Relaxed structures: MgPb2Sn3Te5Se

In MgPb2Sn3Te5Se, every Mg atom was replaced by Zn, Cd or Hg. Each began in the structure of MgPb2Sn3Te5Se, and the atoms and the lattice relaxed within its symmetry.

MgPb2Sn3Te5Se (Cm), relaxed in r2SCAN (VASP):
{"group": "Cm", "cell": {"a": 19.639, "b": 4.472, "c": 9.071, "beta": 104.77}, "sites": [["Mg", "2a", 0.008, 0, 0.9898], ["Pb", "2a", 0.1639, 0.5, 0.3057], ["Pb", "2a", 0.334, 0, 0.6603], ["Se", "2a", 0.1477, 0, 0.0889], ["Sn", "2a", 0.1635, 0.5, 0.8359], ["Sn", "2a", 0.3364, 0, 0.153], ["Sn", "2a", 0.4992, 0.5, 0.4946], ["Te", "2a", 0.0054, 0.5, 0.7755], ["Te", "2a", 0.1639, 0, 0.6028], ["Te", "2a", 0.3321, 0.5, 0.4109], ["Te", "2a", 0.352, 0.5, 0.9306], ["Te", "2a", 0.4939, 0, 0.2521]]}

MgPb2Sn3Te5Se (Cm), relaxed in PBEsol (VASP):
{"group": "Cm", "cell": {"a": 19.246, "b": 4.408, "c": 8.823, "beta": 103.27}, "sites": [["Mg", "2a", 0.0088, 0, 0.0046], ["Pb", "2a", 0.164, 0.5, 0.3187], ["Pb", "2a", 0.3345, 0, 0.6681], ["Se", "2a", 0.156, 0, 0.0734], ["Sn", "2a", 0.0009, 0, 0.5012], ["Sn", "2a", 0.1673, 0.5, 0.848], ["Sn", "2a", 0.3302, 0, 0.1616], ["Te", "2a", 0.0038, 0.5, 0.767], ["Te", "2a", 0.1646, 0, 0.5883], ["Te", "2a", 0.3336, 0.5, 0.4099], ["Te", "2a", 0.3425, 0.5, 0.9252], ["Te", "2a", 0.4939, 0, 0.234]]}

ZnPb2Sn3Te5Se (Cm), relaxed in PBEsol (VASP):
{"group": "Cm", "cell": {"a": 19.728, "b": 4.395, "c": 8.936, "beta": 104.96}, "sites": [["Pb", "2a", 0.1691, 0.5, 0.3212], ["Pb", "2a", 0.338, 0, 0.6817], ["Se", "2a", 0.3379, 0.5, 0.9129], ["Sn", "2a", 0.0036, 0, 0.5164], ["Sn", "2a", 0.1665, 0.5, 0.8245], ["Sn", "2a", 0.3283, 0, 0.1568], ["Te", "2a", 0.0037, 0.5, 0.2205], ["Te", "2a", 0.0096, 0.5, 0.7491], ["Te", "2a", 0.171, 0, 0.0644], ["Te", "2a", 0.1734, 0, 0.5763], ["Te", "2a", 0.3415, 0.5, 0.4082], ["Zn", "2a", 0.4575, 0.5, 0.0681]]}

CdPb2Sn3Te5Se (Cm), relaxed in PBEsol (VASP):
{"group": "Cm", "cell": {"a": 19.313, "b": 4.408, "c": 8.798, "beta": 103.1}, "sites": [["Cd", "2a", 0.4907, 0.5, 0.9953], ["Pb", "2a", 0.1659, 0.5, 0.3315], ["Pb", "2a", 0.3354, 0, 0.6804], ["Se", "2a", 0.337, 0.5, 0.9248], ["Sn", "2a", 0.1721, 0.5, 0.8378], ["Sn", "2a", 0.3311, 0, 0.1519], ["Sn", "2a", 0.499, 0.5, 0.4994], ["Te", "2a", 0.0057, 0.5, 0.7643], ["Te", "2a", 0.1629, 0, 0.0759], ["Te", "2a", 0.1664, 0, 0.589], ["Te", "2a", 0.3362, 0.5, 0.4133], ["Te", "2a", 0.4977, 0, 0.2363]]}

HgPb2Sn3Te5Se (Cm), relaxed in PBEsol (VASP):
{"group": "Cm", "cell": {"a": 19.559, "b": 4.39, "c": 8.751, "beta": 102.96}, "sites": [["Hg", "2a", 0.003, 0, 0.9996], ["Pb", "2a", 0.1669, 0.5, 0.3344], ["Pb", "2a", 0.3345, 0, 0.6802], ["Se", "2a", 0.3252, 0.5, 0.9192], ["Sn", "2a", 0.1754, 0.5, 0.84], ["Sn", "2a", 0.3313, 0, 0.1504], ["Sn", "2a", 0.4986, 0.5, 0.4995], ["Te", "2a", 0.0008, 0.5, 0.7559], ["Te", "2a", 0.1628, 0, 0.5886], ["Te", "2a", 0.1681, 0, 0.0796], ["Te", "2a", 0.3353, 0.5, 0.4121], ["Te", "2a", 0.4981, 0, 0.2406]]}

CdPb2Sn3Te5Se (Cm), held on the lattice of MgPb2Sn3Te5Se, relaxed in r2SCAN (VASP):
{"group": "Cm", "cell": {"a": 19.637, "b": 4.472, "c": 9.075, "beta": 104.76}, "sites": [["Cd", "2a", 0.4932, 0.5, 0.0178], ["Pb", "2a", 0.1658, 0.5, 0.3362], ["Pb", "2a", 0.3359, 0, 0.6941], ["Se", "2a", 0.3469, 0.5, 0.9098], ["Sn", "2a", 0.0007, 0, 0.5088], ["Sn", "2a", 0.1653, 0.5, 0.841], ["Sn", "2a", 0.3345, 0, 0.1653], ["Te", "2a", 0.0065, 0.5, 0.7464], ["Te", "2a", 0.1525, 0, 0.0655], ["Te", "2a", 0.168, 0, 0.5833], ["Te", "2a", 0.3359, 0.5, 0.3984], ["Te", "2a", 0.4949, 0, 0.2334]]}

CdPb2Sn3Te5Se (Cm), held on the lattice of MgPb2Sn3Te5Se, relaxed in PBEsol (VASP):
{"group": "Cm", "cell": {"a": 19.239, "b": 4.407, "c": 8.821, "beta": 103.22}, "sites": [["Cd", "2a", 0.492, 0.5, 0.9957], ["Pb", "2a", 0.1657, 0.5, 0.3318], ["Pb", "2a", 0.3357, 0, 0.6807], ["Se", "2a", 0.3374, 0.5, 0.925], ["Sn", "2a", 0.1725, 0.5, 0.8382], ["Sn", "2a", 0.3312, 0, 0.1521], ["Sn", "2a", 0.4991, 0.5, 0.4994], ["Te", "2a", 0.0057, 0.5, 0.7634], ["Te", "2a", 0.1616, 0, 0.0754], ["Te", "2a", 0.1663, 0, 0.589], ["Te", "2a", 0.3357, 0.5, 0.413], ["Te", "2a", 0.497, 0, 0.2364]]}
